Monoclinic Ba6Y2Fe4O15 from first principles

The starting structure is that of Sr6Y2Al4O15 (C2), with Al replaced by Fe, and Sr replaced by Ba.

VASP relaxed the atoms and the lattice in PBE+U, with PBE PAW potentials (O, Fe_pv, Y_sv, Ba_sv_GW), a 520 eV cutoff, Gaussian smearing of 0.05 eV, U = 5.3 eV on Fe d and 4×4×3 k-points along the computed cell's own vectors. r2SCAN was run once at that geometry, with no U, from the same starting spins. The spins are collinear and spin–orbit coupling is left out, so no moment has an orbital part. An atom's moment is the part within a sphere round it, so the atoms' moments needn't add up to the cell's. In a test, such moments on V to Ni lay typically 0.2 to 0.4 μB from measured ordered moments. In a test, a search of spin orders like the one below ended with antiparallel spins for three in four known antiferromagnets, and with parallel ones for seven in eight ferromagnets.

Computing times, on virtual CPUs of a shared server
Method | k-points | Work | Runs | Total CPU time
PBE+U (VASP) | 4×4×3 | 1 cell of 27 atoms, relaxed | 8 | 12 h
r2SCAN (VASP) | 4×4×3 | 1 cell of 27 atoms, fixed geometry | 1 | 3.9 h
A total includes any relaxation, mostly from another method's geometry, and further runs for band edges, spin states, other properties or references, whose cells and meshes can differ.

The PBE+U formation energy is against the pure elements, each relaxed by the same method but with no U on Fe. It includes the fitted corrections of Wang et al. (2021) that the Materials Project uses: −0.687 eV for each O and −2.256 eV for each Fe. In a test on known compounds, such values lay typically 0.05 eV per atom from measured enthalpies, and over 0.18 in one case of ten. It doesn't show whether the crystal is stable against other compounds.

The crystal is monoclinic (C2). Its 27-atom cell in fractional coordinates:
a, b, c = 9.734, 9.734, 8.143 Å; α, β, γ = 91.01°, 91.01°, 36.17°
O 0.8519 0.8661 0.0402
O 0.1339 0.1481 0.9598
O 0.4792 0.0288 0.2337
O 0.9712 0.5208 0.7663
O 0.9641 0.516 0.2284
O 0.484 0.0359 0.7716
O 0.3935 0.784 0.2551
O 0.216 0.6065 0.7449
O 0.8609 0.2467 0.2751
O 0.7533 0.1391 0.7249
O 0.3375 0.52 0.3068
O 0.48 0.6625 0.6932
O 0.8305 0.8462 0.4723
O 0.1538 0.1695 0.5277
O 0.5405 0.4595 0
Fe 0.8001 0.8198 0.2452
Fe 0.1802 0.1999 0.7548
Fe 0.5387 0.4911 0.2296
Fe 0.5089 0.4613 0.7704
Y 0.8383 0.8441 0.7528
Y 0.1559 0.1617 0.2472
Ba 0.6693 0.6762 0.5007
Ba 0.3238 0.3307 0.4993
Ba 0.642 0.6823 0.9734
Ba 0.3177 0.358 0.0266
Ba 0.0222 0.9778 0
Ba 0.082 0.918 0.5

Spin moments in μB, in the same order of atoms:
PBE+U: 0.13 −0.13 0.15 −0.15 0.14 −0.14 −0.13 0.13 −0.13 0.13 −0.16 0.16 0.13 −0.13 0.00 4.17 −4.17 −4.13 4.13 0.02 −0.02 0.00 0.00 0.00 0.00 0.00 0.00
r2SCAN: 0.17 −0.17 0.19 −0.19 0.18 −0.18 −0.17 0.17 −0.17 0.17 −0.22 0.22 0.18 −0.18 0.00 3.96 −3.96 −3.89 3.89 0.02 −0.02 0.00 0.00 0.00 0.00 0.00 0.00

Property | Method and value
Net spin moment of the 27-atom cell | PBE+U gives 0.00 μB, r2SCAN gives 0.00 μB
Formation energy | PBE+U gives −2.791 eV/atom
Volume | PBE+U gives 16.86 Å³ per atom

In PBE+U the state given has antiparallel spins that cancel, and a gap at the computed k-points. Its spins started with sizes of 5 μB on Fe. The crystal was first relaxed from a start with parallel spins, and two other patterns of signs were then tried at that geometry. The lower lay 47 meV per atom of Fe below the first state, so it was relaxed in its turn and is the one given. The first had parallel spins, with a net moment of 20.00 μB for this cell. An order that wasn't tried may lie lower. The relaxation kept the symmetry of the atoms and their starting spins. Any distortions of under 0.02 Å were then averaged out.